Relaxed structures: CuO

In CuO, every Cu atom was replaced by Cr or Cd. Each began in the structure of CuO, and the atoms and the lattice relaxed within its symmetry.

CuO (P42/mmc), relaxed in MS0 (VASP):
{"group": "P4_2/mmc", "cell": {"a": 2.916, "c": 5.114}, "sites": [["Cu", "2c", 0, 0.5, 0], ["O", "2e", 0, 0, 0.25]]}

CrO (P42/mmc), spin-polarized, not the ground state, relaxed in r2SCAN (VASP):
{"group": "P4_2/mmc", "cell": {"a": 2.973, "c": 5.289}, "sites": [["Cr", "2c", 0, 0.5, 0], ["O", "2e", 0, 0, 0.25]]}

CrO (P42/mmc), spin-polarized, not the ground state, relaxed in MS0 (VASP):
{"group": "P4_2/mmc", "cell": {"a": 2.975, "c": 5.277}, "sites": [["Cr", "2c", 0, 0.5, 0], ["O", "2e", 0, 0, 0.25]]}

CdO (P42/mmc), unstable to distortion according to a learned potential, relaxed in r2SCAN (VASP) (doubtful):
{"group": "P4_2/mmc", "cell": {"a": 3.309, "c": 5.913}, "sites": [["Cd", "2c", 0, 0.5, 0], ["O", "2e", 0, 0, 0.25]]}

CdO (P42/mmc), unstable to distortion according to a learned potential, relaxed in PBEsol (Quantum ESPRESSO):
{"group": "P4_2/mmc", "cell": {"a": 3.302, "c": 5.86}, "sites": [["Cd", "2c", 0, 0.5, 0], ["O", "2e", 0, 0, 0.25]]}

CdO (P42/mmc), unstable to distortion according to a learned potential, relaxed in MS0 (VASP):
{"group": "P4_2/mmc", "cell": {"a": 3.33, "c": 5.901}, "sites": [["Cd", "2c", 0, 0.5, 0], ["O", "2e", 0, 0, 0.25]]}

CrO (P42/mmc), held on the lattice of CuO, spin-polarized, relaxed in r2SCAN (VASP):
{"group": "P4_2/mmc", "cell": {"a": 2.899, "c": 5.135}, "sites": [["Cr", "2c", 0, 0.5, 0], ["O", "2e", 0, 0, 0.25]]}

CrO (P42/mmc), held on the lattice of CuO, spin-polarized, relaxed in PBEsol (Quantum ESPRESSO):
{"group": "P4_2/mmc", "cell": {"a": 2.893, "c": 5.103}, "sites": [["Cr", "2c", 0, 0.5, 0], ["O", "2e", 0, 0, 0.25]]}

CrO (P42/mmc), held on the lattice of CuO, spin-polarized, relaxed in MS0 (VASP):
{"group": "P4_2/mmc", "cell": {"a": 2.916, "c": 5.114}, "sites": [["Cr", "2c", 0, 0.5, 0], ["O", "2e", 0, 0, 0.25]]}
